Relaxed structures: YIrGa

In YIrGa, one Y atom in 8 was replaced by Sc or Ti. All runs used one cell of 24 atoms, in which the atoms and the lattice relaxed.

YIrGa (Pnma), relaxed in HSE06:
{"group": "Pnma", "cell": {"a": 6.791, "b": 4.313, "c": 7.747}, "sites": [["Ga", "4c", 0.1531, 0.75, 0.567], ["Ir", "4c", 0.2296, 0.25, 0.3867], ["Y", "4c", 0.0244, 0.75, 0.1861]]}

Sc substituting for Y in YIrGa (Pnma), 1 in 8, relaxed in r2SCAN:
24
Lattice="-6.784 4.3067 0.0206 6.784 4.3067 -0.0206 0.0233 -4.3067 -7.6812" pbc="T T T"
Ga 4.423 1.077 -7.194
Ga -2.262 1.077 -7.142
Ir -4.883 1.077 -6.857
Ir 1.828 1.077 -6.803
Y -0.133 -1.097 -6.235
Y -0.133 3.251 -6.235
Y -3.516 3.225 -5.265
Y 3.268 3.235 -5.285
Ir 5.266 1.077 -4.694
Ir -1.573 1.077 -4.626
Ga 1.138 5.383 -4.388
Ga 1.052 1.077 -4.344
Ga -1.064 -1.07 -3.295
Ga -1.064 3.224 -3.295
Ir -5.205 3.198 -2.979
Ir 1.579 3.262 -3
Sc -3.207 1.077 -2.415
Y 3.539 1.077 -2.39
Y 0.119 1.077 -1.45
Y 0.174 5.383 -1.467
Ir -1.873 3.209 -0.858
Ir 4.911 3.251 -0.879
Ga -4.445 3.18 -0.529
Ga 2.339 3.28 -0.55

Sc substituting for Y in YIrGa (Pnma), 1 in 8, relaxed in PBEsol:
24
Lattice="-6.712 4.2689 0.0212 6.712 4.2689 -0.0212 0.0238 -4.2689 -7.6651" pbc="T T T"
Ga 4.38 1.067 -7.179
Ga -2.241 1.067 -7.13
Ir -4.841 1.067 -6.834
Ir 1.802 1.067 -6.785
Y -0.137 -1.086 -6.223
Y -0.137 3.221 -6.223
Y -3.485 3.198 -5.253
Y 3.227 3.205 -5.275
Ir 5.202 1.067 -4.692
Ir -1.564 1.067 -4.624
Ga 1.119 5.336 -4.377
Ga 1.042 1.067 -4.333
Ga -1.048 -1.062 -3.292
Ga -1.048 3.197 -3.292
Ir -5.139 3.171 -2.967
Ir 1.573 3.233 -2.988
Sc -3.17 1.067 -2.409
Y 3.508 1.067 -2.387
Y 0.177 5.336 -1.461
Y 0.127 1.067 -1.446
Ir -1.842 3.182 -0.862
Ir 4.87 3.221 -0.883
Ga -4.399 3.157 -0.522
Ga 2.313 3.247 -0.543

Sc substituting for Y in YIrGa (Pnma), 1 in 8, relaxed in HSE06:
24
Lattice="-6.7386 4.3069 0.0228 6.7386 4.3069 -0.0228 0.0255 -4.3069 -7.721" pbc="T T T"
Ga 4.357 1.077 -7.252
Ga -2.272 1.077 -7.203
Ir -4.861 1.077 -6.85
Ir 1.791 1.077 -6.801
Y -0.149 -1.104 -6.292
Y -0.149 3.257 -6.292
Y -3.509 3.227 -5.268
Y 3.23 3.233 -5.291
Ir 5.215 1.077 -4.751
Ir -1.57 1.077 -4.695
Ga 1.099 5.384 -4.388
Ga 1.016 1.077 -4.343
Ga -1.02 -1.067 -3.334
Ga -1.02 3.221 -3.334
Ir -5.147 3.195 -2.956
Ir 1.592 3.266 -2.979
Sc -3.171 1.077 -2.456
Y 3.537 1.077 -2.423
Y 0.19 5.384 -1.452
Y 0.133 1.077 -1.435
Ir -1.845 3.204 -0.901
Ir 4.893 3.256 -0.924
Ga -4.387 3.179 -0.504
Ga 2.352 3.281 -0.527

Ti substituting for Y in YIrGa (Pnma), 1 in 8, relaxed in r2SCAN:
24
Lattice="-6.7221 4.315 0.0333 6.7221 4.315 -0.0333 0.0377 -4.315 -7.6605" pbc="T T T"
Ga 4.327 1.079 -7.218
Ga -2.19 1.079 -7.129
Ir -4.803 1.079 -6.84
Ir 1.765 1.079 -6.738
Y -0.135 -1.121 -6.227
Y -0.135 3.278 -6.227
Y 3.25 3.228 -5.271
Y -3.473 3.244 -5.238
Ir 5.231 1.079 -4.704
Ir -1.63 1.079 -4.529
Ga 1.175 5.394 -4.389
Ga 1.012 1.079 -4.283
Ga -1.017 -1.081 -3.285
Ga -1.017 3.239 -3.285
Ir 1.627 3.311 -2.98
Ir -5.095 3.161 -2.947
Ti -3.115 1.079 -2.482
Y 3.512 1.079 -2.381
Y 0.189 5.394 -1.469
Y 0.1 1.079 -1.44
Ir -1.886 3.186 -0.894
Ir 4.836 3.287 -0.927
Ga -4.399 3.15 -0.506
Ga 2.323 3.323 -0.54

Ti substituting for Y in YIrGa (Pnma), 1 in 8, relaxed in PBEsol:
24
Lattice="-6.6433 4.2824 0.0358 6.6433 4.2824 -0.0358 0.0402 -4.2824 -7.6405" pbc="T T T"
Ga 4.288 1.071 -7.204
Ga -2.165 1.071 -7.107
Ir -4.757 1.071 -6.814
Ir 1.741 1.071 -6.721
Y -0.137 -1.109 -6.21
Y -0.137 3.251 -6.21
Y 3.207 3.2 -5.261
Y -3.436 3.223 -5.225
Ir 5.163 1.071 -4.703
Ir -1.617 1.071 -4.52
Ga 1.153 5.353 -4.378
Ga 1.007 1.071 -4.27
Ga -1 -1.077 -3.281
Ga -1 3.218 -3.281
Ir 1.628 3.287 -2.968
Ir -5.015 3.137 -2.932
Ti -3.097 1.071 -2.478
Y 3.477 1.071 -2.377
Y 0.193 5.353 -1.465
Y 0.105 1.071 -1.436
Ir -1.849 3.168 -0.893
Ir 4.794 3.255 -0.929
Ga -4.354 3.135 -0.493
Ga 2.29 3.288 -0.529

Ti substituting for Y in YIrGa (Pnma), 1 in 8, relaxed in HSE06:
24
Lattice="-6.6651 4.3296 0.036 6.6651 4.3296 -0.036 0.0403 -4.3296 -7.6797" pbc="T T T"
Ga 4.256 1.082 -7.26
Ga -2.173 1.082 -7.165
Ir -4.756 1.082 -6.824
Ir 1.713 1.082 -6.731
Y -0.147 -1.143 -6.261
Y -0.147 3.308 -6.261
Y 3.213 3.221 -5.269
Y -3.452 3.274 -5.233
Ir 5.188 1.082 -4.729
Ir -1.629 1.082 -4.572
Ga 1.17 5.412 -4.38
Ga 0.97 1.082 -4.272
Ga -0.981 -1.073 -3.307
Ga -0.981 3.237 -3.307
Ir 1.641 3.326 -2.964
Ir -5.024 3.168 -2.928
Ti -3.083 1.082 -2.513
Y 3.497 1.082 -2.4
Y 0.203 5.412 -1.467
Y 0.102 1.082 -1.425
Ir 4.801 3.302 -0.961
Ir -1.864 3.193 -0.925
Ga -4.349 3.158 -0.483
Ga 2.316 3.336 -0.519
